Relaxed structures: PdPtTe2

Films of PdPtTe2 with (11-20) faces were cut to different thicknesses. Each has the bulk's composition, and bare surfaces. The in-plane lattice was held at the bulk's, and all atoms relaxed.

PdPtTe2 (R3m), relaxed in PBE (VASP):
{"group": "R3m", "cell": {"a": 4.027, "c": 20.259}, "sites": [["Pd", "3a", 0, 0, 0.3689], ["Pt", "3a", 0, 0, 0.6307], ["Te", "3a", 0, 0, 0.0964], ["Te", "3a", 0, 0, 0.904]]}

The (11-20) surface of PdPtTe2 (R3m), 4.0 Å film, relaxed in PBE (VASP):
8
Lattice="7.1445 0.0724 0 -2.3371 6.5729 0 0 0 14.9914" pbc="T T F"
Te 5.021 1.937 5.619
Te 0.728 5.173 6.837
Pt -0.248 2.795 7.143
Pd 5.283 0.099 7.422
Pd 4.115 3.386 7.569
Pt -1.417 6.081 7.849
Te 1.896 1.887 8.154
Te 3.852 5.223 9.373

The (11-20) surface of PdPtTe2 (R3m), 6.0 Å film, relaxed in PBE (VASP):
12
Lattice="7.1445 0.0724 0 -2.3371 6.5729 0 0 0 16.9829" pbc="T T F"
Te 4.226 3.112 6.344
Te 0.321 3.914 6.396
Pd 6.43 1.668 6.993
Pt -1.829 5.32 6.999
Te 1.477 0.747 8.491
Pd 3.959 1.549 8.491
Pt 1.979 3.556 8.491
Te 3.133 5.99 8.491
Pd 6.43 1.668 9.99
Pt -1.829 5.32 9.984
Te 4.226 3.112 10.639
Te 0.321 3.914 10.587

The (11-20) surface of PdPtTe2 (R3m), 8.0 Å film, relaxed in PBE (VASP):
16
Lattice="7.1445 0.0724 0 -2.3371 6.5729 0 0 0 18.9743" pbc="T T F"
Te 4.425 2.973 6.299
Pd 6.493 1.379 6.463
Te 0.457 3.829 6.452
Pt -1.678 5.325 6.736
Te 3.059 5.927 7.872
Te 1.778 0.674 8.178
Pt -0.036 2.544 8.72
Pd 4.732 3.93 8.881
Pd 5.9 0.644 10.094
Pt -1.204 5.83 10.254
Te 0.609 3.96 10.796
Te 4.228 2.641 11.102
Pt -0.51 2.039 12.239
Te 1.626 0.542 12.523
Pd 5.324 4.665 12.511
Te 3.257 6.26 12.676
